Relaxed structures: TaW3S7Se

Shear strain was applied to TaW3S7Se between [1-100] and [0001]. The strain is the decrease of the right angle between them, in hundredths of a radian. Only the atoms relaxed in the strained cells.

TaW3S7Se (P3m1), relaxed in PBE+D3(BJ) (GPAW):
{"group": "P3m1", "cell": {"a": 3.205, "c": 24.298}, "sites": [["S", "1a", 0, 0, 0.0604], ["S", "1a", 0, 0, 0.1885], ["S", "1a", 0, 0, 0.6928], ["S", "1c", "2/3", "1/3", 0.3082], ["S", "1c", "2/3", "1/3", 0.4364], ["S", "1c", "2/3", "1/3", 0.8105], ["S", "1c", "2/3", "1/3", 0.9423], ["Se", "1a", 0, 0, 0.5584], ["Ta", "1a", 0, 0, 0.8764], ["W", "1a", 0, 0, 0.3723], ["W", "1c", "2/3", "1/3", 0.1245], ["W", "1c", "2/3", "1/3", 0.6293]]}

TaW3S7Se (P3m1), +1.5% shear strain between [1-100] and [0001], relaxed in PBE+D3(BJ) (GPAW):
{"group": "Cm", "cell": {"a": 5.552, "b": 3.205, "c": 24.298, "beta": 90.86}, "sites": [["S", "2a", 0.003, 0, 0.1885], ["S", "2a", 0.005, 0, 0.6928], ["S", "2a", 0.3292, 0, 0.3082], ["S", "2a", 0.3296, 0, 0.8105], ["S", "2a", 0.3372, 0, 0.4364], ["S", "2a", 0.3376, 0, 0.9423], ["S", "2a", 0.495, 0.5, 0.0604], ["Se", "2a", 0.4966, 0.5, 0.5584], ["Ta", "2a", 0.0002, 0, 0.8764], ["W", "2a", 0.3324, 0, 0.1244], ["W", "2a", 0.3344, 0, 0.6293], ["W", "2a", 0.4998, 0.5, 0.3723]]}

TaW3S7Se (P3m1), +3% shear strain between [1-100] and [0001], relaxed in PBE+D3(BJ) (GPAW):
{"group": "Cm", "cell": {"a": 5.552, "b": 3.205, "c": 24.3, "beta": 91.72}, "sites": [["S", "2a", 0.006, 0, 0.1885], ["S", "2a", 0.0064, 0, 0.6928], ["S", "2a", 0.3268, 0, 0.3081], ["S", "2a", 0.3277, 0, 0.8105], ["S", "2a", 0.3426, 0, 0.4363], ["S", "2a", 0.3439, 0, 0.9423], ["S", "2a", 0.49, 0.5, 0.0604], ["Se", "2a", 0.4896, 0.5, 0.5585], ["Ta", "2a", 0.0024, 0, 0.8764], ["W", "2a", 0.0014, 0, 0.3722], ["W", "2a", 0.3314, 0, 0.1245], ["W", "2a", 0.3318, 0, 0.6294]]}

TaW3S7Se (P3m1), +4.5% shear strain between [1-100] and [0001], relaxed in PBE+D3(BJ) (GPAW):
{"group": "Cm", "cell": {"a": 5.553, "b": 3.205, "c": 24.304, "beta": 92.58}, "sites": [["S", "2a", 0.0222, 0, 0.6926], ["S", "2a", 0.3186, 0, 0.3082], ["S", "2a", 0.3352, 0, 0.8104], ["S", "2a", 0.3429, 0, 0.4364], ["S", "2a", 0.3594, 0, 0.9421], ["S", "2a", 0.4668, 0.5, 0.0607], ["S", "2a", 0.4911, 0.5, 0.1888], ["Se", "2a", 0.4967, 0.5, 0.5582], ["Ta", "2a", 0.0139, 0, 0.8762], ["W", "2a", 0.3124, 0, 0.1248], ["W", "2a", 0.3435, 0, 0.6292], ["W", "2a", 0.4974, 0.5, 0.3723]]}
